Relaxed structures: MoGeSi

Films of MoGeSi with (110) faces were cut to different thicknesses. Each has the bulk's composition, and bare surfaces. The in-plane lattice was held at the bulk's, and all atoms relaxed.

The (110) surface of MoGeSi (I4mm), 4.6 Å film, relaxed in PBEsol (Quantum ESPRESSO):
6
Lattice="4.6104 0.0003 0 -2.2803 3.978 0 0 0 15.2951" pbc="T T F"
Ge 1.202 3.331 6.368
Si 1.129 0.647 6.585
Mo 3.469 1.989 6.622
Si -0.011 2.636 8.71
Mo 2.329 3.978 8.673
Ge 2.342 1.342 8.927

The (110) surface of MoGeSi (I4mm), 6.9 Å film, relaxed in PBEsol (Quantum ESPRESSO):
9
Lattice="4.6104 0.0003 0 -2.2803 3.978 0 0 0 17.5903" pbc="T T F"
Ge 1.199 3.33 6.381
Si 1.129 0.647 6.57
Mo -1.118 2.002 6.637
Ge 2.318 1.328 8.795
Si -0.011 2.636 8.795
Mo 2.312 3.968 8.795
Si 1.129 0.647 11.02
Mo -1.118 2.002 10.953
Ge 1.199 3.33 11.209

The (110) surface of MoGeSi (I4mm), 9.2 Å film, relaxed in PBEsol (Quantum ESPRESSO):
12
Lattice="4.6104 0.0003 0 -2.2803 3.978 0 0 0 19.8854" pbc="T T F"
Ge 1.216 3.34 6.4
Si 1.114 0.639 6.548
Mo -1.12 2.001 6.621
Mo 0.007 0.004 8.817
Ge 2.315 1.327 8.789
Si -0.012 2.636 8.768
Si 1.128 0.647 11.118
Mo -1.133 1.993 11.068
Ge 1.175 3.316 11.097
Mo 0.02 0.012 13.265
Si -0.026 2.628 13.337
Ge 2.356 1.351 13.486

The (110) surface of MoGeSi (I4mm), 11.5 Å film, relaxed in PBEsol (Quantum ESPRESSO):
15
Lattice="4.6104 0.0003 0 -2.2803 3.978 0 0 0 22.1806" pbc="T T F"
Ge 1.218 3.34 6.401
Si 1.118 0.641 6.558
Mo -1.118 2.002 6.619
Mo 0.01 0.006 8.824
Ge 2.323 1.332 8.794
Si -0.014 2.635 8.763
Si 1.118 0.641 11.09
Mo -1.127 1.996 11.09
Ge 1.164 3.31 11.09
Mo 0.01 0.006 13.357
Ge 2.323 1.332 13.387
Si -0.014 2.635 13.418
Si 1.118 0.641 15.623
Mo -1.118 2.002 15.562
Ge 1.218 3.34 15.78
